Relaxed structures: OsO2

In OsO2, every O atom was replaced by S or Se. Each began in the structure of OsO2, and the atoms and the lattice relaxed within its symmetry.

OsO2 (P42/mnm), relaxed in PBEsol (our DFT code):
{"group": "P4_2/mnm", "cell": {"a": 4.455, "c": 3.18}, "sites": [["O", "4f", 0.1912, 0.8088, 0.5], ["Os", "2a", 0, 0, 0]]}

OsO2 (P42/mnm), relaxed in PW91 (VASP):
{"group": "P4_2/mnm", "cell": {"a": 4.527, "c": 3.221}, "sites": [["O", "4f", 0.1917, 0.8083, 0.5], ["Os", "2a", 0, 0, 0]]}

OsS2 (P42/mnm), unstable to distortion according to a learned potential, relaxed in PBEsol (our DFT code):
{"group": "P4_2/mnm", "cell": {"a": 5.282, "c": 3.669}, "sites": [["Os", "2a", 0, 0, 0], ["S", "4f", 0.1911, 0.8089, 0.5]]}

OsS2 (P42/mnm), unstable to distortion according to a learned potential, relaxed in PW91 (VASP):
{"group": "P4_2/mnm", "cell": {"a": 5.364, "c": 3.707}, "sites": [["Os", "2a", 0, 0, 0], ["S", "4f", 0.1913, 0.8087, 0.5]]}

OsSe2 (P42/mnm), unstable to distortion according to a learned potential, relaxed in PBEsol (our DFT code):
{"group": "P4_2/mnm", "cell": {"a": 5.574, "c": 3.864}, "sites": [["Os", "2a", 0, 0, 0], ["Se", "4f", 0.1914, 0.8086, 0.5]]}

OsSe2 (P42/mnm), unstable to distortion according to a learned potential, relaxed in PW91 (VASP):
{"group": "P4_2/mnm", "cell": {"a": 5.668, "c": 3.91}, "sites": [["Os", "2a", 0, 0, 0], ["Se", "4f", 0.1916, 0.8084, 0.5]]}
